Crystal record: Zr4CdC2As (P-6m2)

Zr4CdC2As was built from Hf4SnC2As (P-6m2) by replacing Sn by Cd, then replacing Hf by Zr.

VASP relaxed the cell in r2SCAN, with PBE PAW potentials (C, As, Zr_sv, Cd), a 520 eV cutoff, Gaussian smearing of 0.1 eV. That geometry also served for LDA (GPAW). A copy was also relaxed with PBEsol (VASP) and the machine-learned potential SevenNet-0.

Computing times, on virtual CPUs of a shared Intel Xeon server
Method | k-points | One run
r2SCAN (VASP) | 13×13×3 | not given
r2SCAN (GPAW) | 13×13×3 | 1.9 min on 6 CPUs
PBEsol (VASP) | 13×13×3 | not given
LDA (GPAW) | 13×13×3 | 2.2 min on 2 CPUs
r2SCAN+rVV10 (VASP) | 13×13×3 | not given
SevenNet-0 | n/a | under 1 s on 1 CPU
One run is the wall time to compute the 8-atom cell from scratch, at fixed geometry with those k-points, plus any analysis of its bands, orbitals and charges, which differs between methods.

The formation energy's elemental references include diamond-cubic C. The density of states is a broadened average over interpolated bands, and can be 20% or more from the value at the Fermi level itself.

The crystal is hexagonal (P-6m2). Its primitive cell in POSCAR format:
Zr4CdC2As
1.0
3.4086 0 0
-1.7043 2.9519 0
0 0 13.9132
C As Cd Zr
2 1 1 4
Direct
0.6667 0.3333 0.2697
0.6667 0.3333 0.7303
0.3333 0.6667 0.5
0 0 0
0 0 0.3619
0 0 0.6381
0.3333 0.6667 0.1815
0.3333 0.6667 0.8185

Formation energy (eV/atom): r2SCAN gives −0.907, PBEsol gives −0.823, SevenNet-0 gives −0.805
Volume per atom (Å³): r2SCAN gives 17.50, PBEsol gives 16.98, SevenNet-0 gives 17.66
Bulk modulus (GPa): SevenNet-0 gives 130
Density of states at E_F (states/eV per atom): r2SCAN gives 0.53, PBEsol gives 0.67, LDA gives 0.63

It has no band gap in r2SCAN, and the states at the Fermi level are mainly Zr d.

At 0 K, SevenNet-0 finds no imaginary vibration in a supercell of 32 atoms.